Magnetic moments of Sc3NiGe3 (Pnma)

The starting structure is that of Sc3RuSi3 (Pnma), with Ru replaced by Ni, and Si replaced by Ge.

VASP relaxed the atoms and the lattice in PBE, with PBE PAW potentials (Sc_sv, Ni_pv, Ge_d), a 520 eV cutoff, Gaussian smearing of 0.1 eV and 2×7×3 k-points along the computed cell's own vectors. The spins are collinear and spin–orbit coupling is left out, so no moment has an orbital part. An atom's moment is the part within a sphere round it, so the atoms' moments needn't add up to the cell's.

Computing times, on virtual CPUs of a shared Intel Xeon server
Method | k-points | Work | Runs | Total CPU time
PBE (VASP) | 2×7×3 | 1 cell of 28 atoms, relaxed | 4 | 10 h
A total includes any relaxation, mostly from another method's geometry, and further runs for band edges, spin states, other properties or references, whose cells and meshes can differ.

The PBE formation energy is against the pure elements, each relaxed by the same method, and has no fitted corrections. In a test on known compounds, such values lay typically 0.05 eV per atom from measured enthalpies, and over 0.18 in one case of ten. It doesn't show whether the crystal is stable against other compounds.

The crystal is orthorhombic (Pnma). Its 28-atom cell in extended XYZ format, in Å:
28
Lattice="11.9361 0 0 0 4.0453 0 0 0 10.2978" pbc="T T T"
Sc 0.295 1.011 9.048
Sc 6.263 1.011 6.399
Sc 11.641 3.034 1.25
Sc 5.673 3.034 3.899
Sc 7.139 1.011 9.488
Sc 1.171 1.011 5.959
Sc 4.797 3.034 0.81
Sc 10.765 3.034 4.339
Sc 9.563 1.011 6.775
Sc 3.595 1.011 8.672
Sc 2.373 3.034 3.523
Sc 8.341 3.034 1.626
Ni 8.007 1.011 3.966
Ni 2.039 1.011 1.182
Ni 3.929 3.034 6.331
Ni 9.897 3.034 9.115
Ge 9.835 1.011 0.06
Ge 3.867 1.011 5.089
Ge 2.101 3.034 10.238
Ge 8.069 3.034 5.209
Ge 9.981 1.011 2.631
Ge 4.013 1.011 2.518
Ge 1.955 3.034 7.666
Ge 7.923 3.034 7.78
Ge 6.519 1.011 1.954
Ge 0.551 1.011 3.195
Ge 5.418 3.034 8.344
Ge 11.386 3.034 7.103

Spin moments in μB, in the same order of atoms:
PBE: 0.00 0.00 0.00 0.00 0.00 0.00 0.00 0.00 0.00 0.00 0.00 0.00 0.00 0.00 0.00 0.00 0.00 0.00 0.00 0.00 0.00 0.00 0.00 0.00 0.00 0.00 0.00 0.00

Net spin moment of the 28-atom cell: PBE gives 0.00 μB
Formation energy: PBE gives −0.786 eV/atom
Volume: PBE gives 17.76 Å³ per atom

In PBE the state given has no atom with a moment of 0.1 μB or more, and no gap or one of under 0.1 eV. Its spins started with sizes of 1.5 μB on Ni. The crystal was first relaxed from a start with parallel spins, and two other patterns of signs were then tried at that geometry. Both ended with much the same moments as the first. An order that wasn't tried may lie lower. The relaxation kept the symmetry of the atoms and their starting spins. Any distortions of under 0.02 Å were then averaged out.